Relaxed structures: TaNbO5

In TaNbO5, every Nb atom was replaced by V or Sb. Each began in the structure of TaNbO5, and the atoms and the lattice relaxed within its symmetry.

TaNbO5 (P2/m), relaxed in MS2 (VASP):
{"group": "P2/m", "cell": {"a": 6.236, "b": 3.802, "c": 7.382, "beta": 91.02}, "sites": [["Nb", "2m", 0.2776, 0, 0.6221], ["O", "1c", 0, 0, 0.5], ["O", "1d", 0.5, 0, 0], ["O", "2m", 0.1049, 0, 0.8598], ["O", "2m", 0.3838, 0, 0.361], ["O", "2n", 0.2037, 0.5, 0.1517], ["O", "2n", 0.3082, 0.5, 0.6664], ["Ta", "2m", 0.2258, 0, 0.1166]]}

TaNbO5 (P2/m), relaxed in PBEsol+U (SIESTA):
{"group": "P2/m", "cell": {"a": 6.2, "b": 3.784, "c": 7.333, "beta": 90.61}, "sites": [["Nb", "2m", 0.2772, 0, 0.6213], ["O", "1c", 0, 0, 0.5], ["O", "1d", 0.5, 0, 0], ["O", "2m", 0.1075, 0, 0.86], ["O", "2m", 0.3869, 0, 0.3617], ["O", "2n", 0.2007, 0.5, 0.1571], ["O", "2n", 0.3048, 0.5, 0.6627], ["Ta", "2m", 0.2247, 0, 0.1187]]}

TaVO5 (P2/m), unstable to distortion according to a learned potential, relaxed in r2SCAN (VASP):
{"group": "P2/m", "cell": {"a": 6.16, "b": 3.615, "c": 7.211, "beta": 95.0}, "sites": [["O", "1a", 0, 0, 0], ["O", "1g", 0.5, 0, 0.5], ["O", "2m", 0.1327, 0, 0.641], ["O", "2m", 0.408, 0, 0.142], ["O", "2n", 0.1809, 0.5, 0.309], ["O", "2n", 0.2783, 0.5, 0.884], ["Ta", "2m", 0.2122, 0, 0.3865], ["V", "2m", 0.27, 0, 0.9178]]}

TaVO5 (P2/m), unstable to distortion according to a learned potential, relaxed in PBEsol (GPAW):
{"group": "P2/m", "cell": {"a": 6.088, "b": 3.638, "c": 7.142, "beta": 95.23}, "sites": [["O", "1a", 0, 0, 0], ["O", "1g", 0.5, 0, 0.5], ["O", "2m", 0.1359, 0, 0.6402], ["O", "2m", 0.4122, 0, 0.1451], ["O", "2n", 0.1766, 0.5, 0.3047], ["O", "2n", 0.2771, 0.5, 0.8856], ["Ta", "2m", 0.212, 0, 0.3775], ["V", "2m", 0.2716, 0, 0.9099]]}

TaVO5 (P2/m), unstable to distortion according to a learned potential, relaxed in MS2 (VASP):
{"group": "P2/m", "cell": {"a": 6.055, "b": 3.659, "c": 7.114, "beta": 95.19}, "sites": [["O", "1a", 0, 0, 0], ["O", "1g", 0.5, 0, 0.5], ["O", "2m", 0.1373, 0, 0.6403], ["O", "2m", 0.4164, 0, 0.1466], ["O", "2n", 0.1753, 0.5, 0.3073], ["O", "2n", 0.2757, 0.5, 0.8866], ["Ta", "2m", 0.2147, 0, 0.3722], ["V", "2m", 0.2719, 0, 0.9014]]}

TaVO5 (P2/m), unstable to distortion according to a learned potential, relaxed in PBEsol+U (SIESTA):
{"group": "P2/m", "cell": {"a": 6.061, "b": 3.651, "c": 7.112, "beta": 94.96}, "sites": [["O", "1a", 0, 0, 0], ["O", "1g", 0.5, 0, 0.5], ["O", "2m", 0.1355, 0, 0.64], ["O", "2m", 0.4147, 0, 0.146], ["O", "2n", 0.175, 0.5, 0.3062], ["O", "2n", 0.2766, 0.5, 0.8854], ["Ta", "2m", 0.2147, 0, 0.3729], ["V", "2m", 0.2719, 0, 0.9015]]}

TaSbO5 (P2/m), unstable to distortion according to a learned potential, relaxed in r2SCAN (VASP):
{"group": "P2/m", "cell": {"a": 6.25, "b": 3.772, "c": 7.265, "beta": 93.06}, "sites": [["O", "1a", 0, 0, 0], ["O", "1g", 0.5, 0, 0.5], ["O", "2m", 0.1216, 0, 0.6366], ["O", "2m", 0.404, 0, 0.1476], ["O", "2n", 0.1877, 0.5, 0.3333], ["O", "2n", 0.2939, 0.5, 0.8585], ["Sb", "2m", 0.2734, 0, 0.8868], ["Ta", "2m", 0.223, 0, 0.3765]]}

TaSbO5 (P2/m), unstable to distortion according to a learned potential, relaxed in PBEsol (GPAW):
{"group": "P2/m", "cell": {"a": 6.249, "b": 3.766, "c": 7.266, "beta": 93.16}, "sites": [["O", "1a", 0, 0, 0], ["O", "1g", 0.5, 0, 0.5], ["O", "2m", 0.1212, 0, 0.6358], ["O", "2m", 0.4036, 0, 0.148], ["O", "2n", 0.1861, 0.5, 0.3312], ["O", "2n", 0.2954, 0.5, 0.8555], ["Sb", "2m", 0.2732, 0, 0.8867], ["Ta", "2m", 0.2224, 0, 0.3761]]}

TaSbO5 (P2/m), unstable to distortion according to a learned potential, relaxed in MS2 (VASP):
{"group": "P2/m", "cell": {"a": 6.249, "b": 3.772, "c": 7.269, "beta": 93.13}, "sites": [["O", "1a", 0, 0, 0], ["O", "1g", 0.5, 0, 0.5], ["O", "2m", 0.1213, 0, 0.6358], ["O", "2m", 0.4037, 0, 0.1476], ["O", "2n", 0.188, 0.5, 0.3331], ["O", "2n", 0.2949, 0.5, 0.856], ["Sb", "2m", 0.2735, 0, 0.8865], ["Ta", "2m", 0.223, 0, 0.3764]]}

TaSbO5 (P2/m), unstable to distortion according to a learned potential, relaxed in PBEsol+U (SIESTA):
{"group": "P2/m", "cell": {"a": 6.323, "b": 3.778, "c": 7.337, "beta": 92.66}, "sites": [["O", "1a", 0, 0, 0], ["O", "1g", 0.5, 0, 0.5], ["O", "2m", 0.1157, 0, 0.6333], ["O", "2m", 0.3973, 0, 0.1488], ["O", "2n", 0.1894, 0.5, 0.3366], ["O", "2n", 0.315, 0.5, 0.8339], ["Sb", "2m", 0.2738, 0, 0.8851], ["Ta", "2m", 0.2243, 0, 0.3799]]}

TaVO5 (P2/m), held on the lattice of TaNbO5, relaxed in r2SCAN (VASP):
{"group": "P2/m", "cell": {"a": 6.22, "b": 3.787, "c": 7.34, "beta": 90.43}, "sites": [["O", "1c", 0, 0, 0.5], ["O", "1d", 0.5, 0, 0], ["O", "2m", 0.1135, 0, 0.8526], ["O", "2m", 0.3874, 0, 0.365], ["O", "2n", 0.2082, 0.5, 0.1539], ["O", "2n", 0.2855, 0.5, 0.6151], ["Ta", "2m", 0.2198, 0, 0.0997], ["V", "2m", 0.2711, 0, 0.5799]]}

TaVO5 (P2/m), held on the lattice of TaNbO5, relaxed in MS2 (VASP):
{"group": "P2/m", "cell": {"a": 6.237, "b": 3.801, "c": 7.381, "beta": 91.02}, "sites": [["O", "1c", 0, 0, 0.5], ["O", "1d", 0.5, 0, 0], ["O", "2m", 0.113, 0, 0.8527], ["O", "2m", 0.3911, 0, 0.3638], ["O", "2n", 0.2098, 0.5, 0.1498], ["O", "2n", 0.2858, 0.5, 0.6148], ["Ta", "2m", 0.2211, 0, 0.0984], ["V", "2m", 0.2745, 0, 0.5823]]}

TaVO5 (P2/m), held on the lattice of TaNbO5, relaxed in PBEsol+U (SIESTA):
{"group": "P2/m", "cell": {"a": 6.201, "b": 3.783, "c": 7.332, "beta": 90.61}, "sites": [["O", "1c", 0, 0, 0.5], ["O", "1d", 0.5, 0, 0], ["O", "2m", 0.1145, 0, 0.8529], ["O", "2m", 0.392, 0, 0.363], ["O", "2n", 0.2064, 0.5, 0.1553], ["O", "2n", 0.2857, 0.5, 0.6161], ["Ta", "2m", 0.2201, 0, 0.1029], ["V", "2m", 0.2741, 0, 0.5851]]}
